Relaxed structures: MoSeTe

Biaxial strain was applied to MoSeTe in the (0001) plane. Positive strain is tensile. The atoms and the rest of the lattice relaxed, so that the only stress is the imposed one.

MoSeTe (P-6m2), -2.4% biaxial strain in the (0001) plane, relaxed in rev-vdW-DF2 (VASP):
{"group": "P-6m2", "cell": {"a": 3.334, "c": 13.707}, "sites": [["Mo", "1a", 0, 0, 0], ["Mo", "1d", "1/3", "2/3", 0.5], ["Se", "2g", 0, 0, 0.3783], ["Te", "2h", "1/3", "2/3", 0.1383]]}

MoSeTe (P-6m2), -1.2% biaxial strain in the (0001) plane, relaxed in rev-vdW-DF2 (VASP):
{"group": "P-6m2", "cell": {"a": 3.375, "c": 13.623}, "sites": [["Mo", "1a", 0, 0, 0], ["Mo", "1d", "1/3", "2/3", 0.5], ["Se", "2g", 0, 0, 0.3786], ["Te", "2h", "1/3", "2/3", 0.1379]]}

MoSeTe (P-6m2), +1.2% biaxial strain in the (0001) plane, relaxed in rev-vdW-DF2 (VASP):
{"group": "P-6m2", "cell": {"a": 3.457, "c": 13.46}, "sites": [["Mo", "1a", 0, 0, 0], ["Mo", "1d", "1/3", "2/3", 0.5], ["Se", "2g", 0, 0, 0.3791], ["Te", "2h", "1/3", "2/3", 0.1371]]}

MoSeTe (P-6m2), +2.4% biaxial strain in the (0001) plane, relaxed in rev-vdW-DF2 (VASP):
{"group": "P-6m2", "cell": {"a": 3.498, "c": 13.38}, "sites": [["Mo", "1a", 0, 0, 0], ["Mo", "1d", "1/3", "2/3", 0.5], ["Se", "2g", 0, 0, 0.3792], ["Te", "2h", "1/3", "2/3", 0.1367]]}

MoSeTe (P-6m2), +2.4% biaxial strain in the (0001) plane, other dimensions held, relaxed in rev-vdW-DF2 (VASP):
{"group": "P-6m2", "cell": {"a": 3.498, "c": 13.54}, "sites": [["Mo", "1a", 0, 0, 0], ["Mo", "1d", "1/3", "2/3", 0.5], ["Se", "2g", 0, 0, 0.3805], ["Te", "2h", "1/3", "2/3", 0.1352]]}
